Relaxed structures: SnC

One point defect at a time was put into SnC: Sn-on-C antisite; Sn interstitial. The perfect cell has 36 atoms. Its lattice was held, and the atoms relaxed.

SnC (P63mc), relaxed in PBE (GPAW):
{"group": "P6_3mc", "cell": {"a": 3.585, "c": 5.869}, "sites": [["C", "2b", "1/3", "2/3", 0.6247], ["Sn", "2b", "1/3", "2/3", 0.0003]]}

A neutral Sn-on-C antisite in SnC (P63mc), 36-atom cell, relaxed in PBE (GPAW):
{"group": "R3m", "cell": {"a": 10.755, "c": 17.607}, "sites": [["C", "3a", 0, 0, 0.1524], ["C", "3a", 0, 0, 0.8201], ["C", "9b", 0.1049, 0.5525, 0.3259], ["C", "9b", 0.1051, 0.5526, 0.979], ["C", "9b", 0.1098, 0.5549, 0.6524], ["C", "18c", 0.0037, 0.3336, 0.8195], ["Sn", "3a", 0, 0, 0.2782], ["Sn", "3a", 0, 0, 0.4885], ["Sn", "3a", 0, 0, 0.6344], ["Sn", "3a", 0, 0, 0.9459], ["Sn", "9b", 0.0782, 0.5391, 0.1016], ["Sn", "9b", 0.1071, 0.5535, 0.4489], ["Sn", "9b", 0.1103, 0.5551, 0.7777], ["Sn", "18c", 0.0005, 0.3372, 0.2762]]}

A neutral Sn interstitial in SnC (P63mc), 36-atom cell, relaxed in PBE (GPAW):
37
Lattice="-5.3775 -3.1047 5.869 0 6.2094 5.869 -5.3775 3.1047 -5.869" pbc="T T T"
Sn -5.067 4.995 -3.47
Sn -7.155 2.145 -2.976
Sn -3.476 2.073 -2.936
C -7.113 2.085 -0.805
C -3.583 2.137 -0.776
Sn -8.864 0.978 -0.226
Sn -5.341 1.007 -0.094
Sn -1.804 1.07 -0.131
Sn -3.624 4.162 0.018
Sn -7.338 3.938 0.267
C -5.476 5.232 0.267
Sn -5.287 7.491 0.267
C -8.664 0.863 1.911
C -1.769 1.005 2.006
C -5.328 1.009 2.12
C -3.535 4.111 2.213
C -7.246 4.034 2.386
C -5.324 7.363 2.386
Sn -5.377 5.174 2.725
Sn -5.329 -1.063 2.833
Sn -3.55 2.045 2.829
Sn -1.753 5.156 2.829
Sn -7.118 1.974 2.933
Sn -9.02 5.124 2.893
Sn -1.143 2.73 4.285
C -5.336 -1.059 5.04
C -5.355 5.161 5.021
C -7.227 2.034 5.093
C -3.586 2.015 5.09
C -8.948 5.118 5.064
C -1.746 5.203 5.09
Sn -5.413 1.027 5.738
Sn -7.128 4.122 5.775
Sn -3.585 4.14 5.811
C -5.34 1.029 7.875
C -7.123 4.11 7.989
C -3.52 4.102 8.031
